Relaxed structures: In2GaN3

The amount of Mg in In2GaN3 was varied, by putting it in place of one In atom (site 2 of 2) in cells of 24 and 12 atoms. In each cell the atoms and the lattice relaxed.

In2GaN3 (P3m1), relaxed in LDA (Quantum ESPRESSO):
{"group": "P3m1", "cell": {"a": 3.374, "c": 8.324}, "sites": [["Ga", "1a", 0, 0, 0.086], ["In", "1b", "1/3", "2/3", 0.7591], ["In", "1c", "2/3", "1/3", 0.4091], ["N", "1a", 0, 0, 0.3151], ["N", "1b", "1/3", "2/3", 0.0171], ["N", "1c", "2/3", "1/3", 0.6636]]}

In2GaN3 (P3m1), relaxed in r2SCAN+rVV10 (our DFT code):
{"group": "P3m1", "cell": {"a": 3.405, "c": 8.404}, "sites": [["Ga", "1a", 0, 0, 0.0863], ["In", "1b", "1/3", "2/3", 0.7594], ["In", "1c", "2/3", "1/3", 0.4087], ["N", "1a", 0, 0, 0.3145], ["N", "1b", "1/3", "2/3", 0.0176], ["N", "1c", "2/3", "1/3", 0.6635]]}

Mg substituting for In (site 2 of 2) in In2GaN3 (P3m1), 25% Mg, spin-polarized, relaxed in r2SCAN (our DFT code):
12
Lattice="3.3701 0 0 -1.685 2.9186 0 0 0 16.8372" pbc="T T T"
N 0 0 0.148
Ga 1.685 0.973 0.752
N 1.685 0.973 2.663
In 0 1.946 3.526
N 0 1.946 5.637
Mg 0 0 6.447
N 0 0 8.52
Ga 1.685 0.973 9.059
N 1.685 0.973 11.022
In 0 1.946 11.827
N 0 1.946 13.976
In 0 0 14.819

Mg substituting for In (site 2 of 2) in In2GaN3 (P3m1), 25% Mg, spin-polarized, relaxed in PBEsol (our DFT code):
12
Lattice="3.3653 0 0 -1.6826 2.9144 0 0 0 16.7947" pbc="T T T"
N 0 0 0.146
Ga 1.683 0.971 0.75
N 1.683 0.971 2.66
In 0 1.943 3.537
N 0 1.943 5.63
Mg 0 0 6.413
N 0 0 8.501
Ga 1.683 0.971 9.026
N 1.683 0.971 10.994
In 0 1.943 11.796
N 0 1.943 13.94
In 0 0 14.78

Mg substituting for In (site 2 of 2) in In2GaN3 (P3m1), 25% Mg, spin-polarized, relaxed in LDA (Quantum ESPRESSO) (doubtful):
12
Lattice="3.3281 0 0 -1.6641 2.8822 0 0 0 16.6224" pbc="T T T"
N 0 0 0.141
Ga 1.664 0.961 0.745
N 1.664 0.961 2.638
In 0 1.921 3.523
N 0 1.921 5.579
Mg 0 0 6.338
N 0 0 8.412
Ga 1.664 0.961 8.924
N 1.664 0.961 10.878
In 0 1.921 11.672
N 0 1.921 13.791
In 0 0 14.627

Mg substituting for In (site 2 of 2) in In2GaN3 (P3m1), 25% Mg, spin-polarized, relaxed in r2SCAN+rVV10 (our DFT code):
12
Lattice="3.3603 0 0 -1.6801 2.9101 0 0 0 16.8042" pbc="T T T"
N 0 0 0.148
Ga 1.68 0.97 0.75
N 1.68 0.97 2.656
In 0 1.94 3.522
N 0 1.94 5.628
Mg 0 0 6.434
N 0 0 8.503
Ga 1.68 0.97 9.039
N 1.68 0.97 10.998
In 0 1.94 11.805
N 0 1.94 13.948
In 0 0 14.791
